Relaxed structures: ZrRu

In ZrRu, every Zr atom was replaced by Al, Nb, Hf or Ta. Each began in the structure of ZrRu, and the atoms and the lattice relaxed within its symmetry.

AlRu (Pm-3m), held on the lattice of ZrRu, relaxed in PBE (VASP):
{"group": "Pm-3m", "cell": {"a": 3.27}, "sites": [["Al", "1a", 0, 0, 0], ["Ru", "1b", 0.5, 0.5, 0.5]]}
